Relaxed structures: WMoS6

In WMoS6 at 4 GPa, every W atom was replaced by Cr, Se, Te or Re. Each began in the structure of WMoS6, and the atoms and the lattice relaxed at 4 GPa within its symmetry.

CrMoS6 (P4/mmm), at 4 GPa, spin-polarized, relaxed in PBEsol (VASP):
{"group": "P4/mmm", "cell": {"a": 4.48, "c": 8.938}, "sites": [["Cr", "1b", 0, 0, 0.5], ["Mo", "1a", 0, 0, 0], ["S", "2e", 0, 0.5, 0.5], ["S", "2f", 0, 0.5, 0], ["S", "2g", 0, 0, 0.2563]]}

SeMoS6 (P4/mmm), at 4 GPa, relaxed in PBEsol (VASP):
{"group": "P4/mmm", "cell": {"a": 4.609, "c": 9.278}, "sites": [["Mo", "1a", 0, 0, 0], ["S", "2e", 0, 0.5, 0.5], ["S", "2f", 0, 0.5, 0], ["S", "2g", 0, 0, 0.2451], ["Se", "1b", 0, 0, 0.5]]}

TeMoS6 (P4/mmm), at 4 GPa, relaxed in PBEsol (VASP):
{"group": "P4/mmm", "cell": {"a": 4.739, "c": 9.548}, "sites": [["Mo", "1a", 0, 0, 0], ["S", "2e", 0, 0.5, 0.5], ["S", "2f", 0, 0.5, 0], ["S", "2g", 0, 0, 0.236], ["Te", "1b", 0, 0, 0.5]]}

ReMoS6 (P4/mmm), at 4 GPa, relaxed in PBEsol (VASP):
{"group": "P4/mmm", "cell": {"a": 4.558, "c": 9.114}, "sites": [["Mo", "1a", 0, 0, 0], ["Re", "1b", 0, 0, 0.5], ["S", "2e", 0, 0.5, 0.5], ["S", "2f", 0, 0.5, 0], ["S", "2g", 0, 0, 0.2506]]}
